Relaxed structures: CaSrSn2O6

In CaSrSn2O6, every Sn atom was replaced by Ti, Zr or Hf. Each began in the structure of CaSrSn2O6, and the atoms and the lattice relaxed within its symmetry.

CaSrTi2O6 (P4/mmm), unstable to distortion according to a learned potential, relaxed in r2SCAN (VASP):
{"group": "P4/mmm", "cell": {"a": 3.886, "c": 7.769}, "sites": [["Ca", "1d", 0.5, 0.5, 0.5], ["O", "1a", 0, 0, 0], ["O", "1b", 0, 0, 0.5], ["O", "4i", 0, 0.5, 0.2555], ["Sr", "1c", 0.5, 0.5, 0], ["Ti", "2g", 0, 0, 0.2532]]}

CaSrZr2O6 (P4/mmm), unstable to distortion according to a learned potential, relaxed in r2SCAN (VASP):
{"group": "P4/mmm", "cell": {"a": 4.133, "c": 8.264}, "sites": [["Ca", "1d", 0.5, 0.5, 0.5], ["O", "1a", 0, 0, 0], ["O", "1b", 0, 0, 0.5], ["O", "4i", 0, 0.5, 0.2541], ["Sr", "1c", 0.5, 0.5, 0], ["Zr", "2g", 0, 0, 0.2522]]}

CaSrTi2O6 (P4/mmm), held on the lattice of CaSrSn2O6, relaxed in r2SCAN (VASP):
{"group": "P4/mmm", "cell": {"a": 4.045, "c": 8.089}, "sites": [["Ca", "1d", 0.5, 0.5, 0.5], ["O", "1a", 0, 0, 0], ["O", "1b", 0, 0, 0.5], ["O", "4i", 0, 0.5, 0.2557], ["Sr", "1c", 0.5, 0.5, 0], ["Ti", "2g", 0, 0, 0.2541]]}

CaSrTi2O6 (P4/mmm), held on the lattice of CaSrSn2O6, relaxed in PBE (Quantum ESPRESSO):
{"group": "P4/mmm", "cell": {"a": 4.086, "c": 8.17}, "sites": [["Ca", "1d", 0.5, 0.5, 0.5], ["O", "1a", 0, 0, 0], ["O", "1b", 0, 0, 0.5], ["O", "4i", 0, 0.5, 0.2561], ["Sr", "1c", 0.5, 0.5, 0], ["Ti", "2g", 0, 0, 0.2547]]}

CaSrTi2O6 (P4/mmm), held on the lattice of CaSrSn2O6, relaxed in PBEsol (VASP):
{"group": "P4/mmm", "cell": {"a": 4.048, "c": 8.093}, "sites": [["Ca", "1d", 0.5, 0.5, 0.5], ["O", "1a", 0, 0, 0], ["O", "1b", 0, 0, 0.5], ["O", "4i", 0, 0.5, 0.2558], ["Sr", "1c", 0.5, 0.5, 0], ["Ti", "2g", 0, 0, 0.2542]]}
